Relaxed structures: LaCuOSe

In LaCuOSe, one Se atom in 8 was replaced by P, S or As. All runs used one cell of 32 atoms, in which the atoms and the lattice relaxed.

P substituting for Se in LaCuOSe (P4/nmm), 1 in 8, relaxed in PBE (VASP):
{"group": "I4mm", "cell": {"a": 8.136, "c": 17.7}, "sites": [["Cu", "8d", 0, 0.2311, 0.4926], ["Cu", "8d", 0, 0.2472, 0.0017], ["La", "2a", 0, 0, 0.1811], ["La", "2a", 0, 0, 0.6829], ["La", "4b", 0, 0.5, 0.1809], ["La", "8c", 0.2478, 0.2478, 0.3212], ["O", "8d", 0, 0.2504, 0.2501], ["O", "8d", 0, 0.2508, 0.7514], ["P", "2a", 0, 0, 0.4152], ["Se", "2a", 0, 0, 0.9156], ["Se", "4b", 0, 0.5, 0.4199], ["Se", "8c", 0.249, 0.249, 0.5839]]}

S substituting for Se in LaCuOSe (P4/nmm), 1 in 8, relaxed in PBE (VASP):
{"group": "I4mm", "cell": {"a": 8.135, "c": 17.623}, "sites": [["Cu", "8d", 0, 0.2378, 0.4959], ["Cu", "8d", 0, 0.2482, 0.0007], ["La", "2a", 0, 0, 0.1798], ["La", "2a", 0, 0, 0.6813], ["La", "4b", 0, 0.5, 0.1803], ["La", "8c", 0.2492, 0.2492, 0.321], ["O", "8d", 0, 0.2493, 0.2504], ["O", "8d", 0, 0.2505, 0.7511], ["S", "2a", 0, 0, 0.4161], ["Se", "2a", 0, 0, 0.9152], ["Se", "4b", 0, 0.5, 0.4172], ["Se", "8c", 0.2483, 0.2483, 0.5841]]}

As substituting for Se in LaCuOSe (P4/nmm), 1 in 8, relaxed in PBE (VASP):
{"group": "I4mm", "cell": {"a": 8.147, "c": 17.763}, "sites": [["As", "2a", 0, 0, 0.413], ["Cu", "8d", 0, 0.2373, 0.4963], ["Cu", "8d", 0, 0.248, 0.0012], ["La", "2a", 0, 0, 0.1815], ["La", "2a", 0, 0, 0.6814], ["La", "4b", 0, 0.5, 0.1806], ["La", "8c", 0.2491, 0.2491, 0.3201], ["O", "8d", 0, 0.2502, 0.7503], ["O", "8d", 0, 0.2511, 0.2499], ["Se", "2a", 0, 0, 0.9155], ["Se", "4b", 0, 0.5, 0.4194], ["Se", "8c", 0.2496, 0.2496, 0.0843]]}
